Relaxed structures: SrPbBiTaO6

The Sr and Pb atoms of SrPbBiTaO6 were arranged in different patterns on the sites that they share. All patterns used one cell of 20 atoms with 4 of these sites, and the atoms and the lattice relaxed.

SrPbBiTaO6 (Amm2), Amm2 order with 100% unlike pairs, unstable to distortion according to a learned potential, relaxed in PBEsol (VASP):
{"group": "Amm2", "cell": {"a": 16.271, "b": 6.237, "c": 6.528}, "sites": [["Bi", "4c", 0.2481, 0, 0.5049], ["O", "4c", 0.1101, 0, 0.591], ["O", "4c", 0.3913, 0, 0.5658], ["O", "4d", 0, 0.2358, 0.3142], ["O", "4e", 0.5, 0.237, 0.2883], ["O", "8f", 0.253, 0.2131, 0.8037], ["Pb", "4c", 0.1372, 0, 0.9332], ["Sr", "4c", 0.3715, 0, 0.9346], ["Ta", "2a", 0, 0, 0.4859], ["Ta", "2b", 0.5, 0, 0.463]]}

SrPbBiTaO6 (Cm), relaxed in PBEsol (VASP):
{"group": "Cm", "cell": {"a": 6.299, "b": 6.451, "c": 8.198, "beta": 96.75}, "sites": [["Bi", "2a", 0.4847, 0, 0.5048], ["O", "2a", 0.3822, 0, 0.7999], ["O", "2a", 0.4275, 0, 0.2361], ["O", "4b", 0.1741, 0.2039, 0.4841], ["O", "4b", 0.2062, 0.2802, 0.0381], ["Pb", "2a", 0.0412, 0, 0.6784], ["Sr", "2a", 0.0316, 0, 0.2164], ["Ta", "2a", 0.0142, 0.5, 0.02]]}

SrPbBiTaO6 (Amm2), Amm2 order with 0% unlike pairs, unstable to distortion according to a learned potential, relaxed in PBEsol (VASP):
{"group": "Amm2", "cell": {"a": 16.233, "b": 6.259, "c": 6.512}, "sites": [["Bi", "2a", 0, 0, 0.5263], ["Bi", "2b", 0.5, 0, 0.5095], ["O", "4c", 0.1414, 0, 0.5905], ["O", "4c", 0.3603, 0, 0.5948], ["O", "4d", 0, 0.2189, 0.8174], ["O", "4e", 0.5, 0.2074, 0.8139], ["O", "8f", 0.247, 0.2355, 0.3135], ["Pb", "4c", 0.3846, 0, 0.9376], ["Sr", "4c", 0.1196, 0, 0.9596], ["Ta", "4c", 0.2492, 0, 0.4869]]}
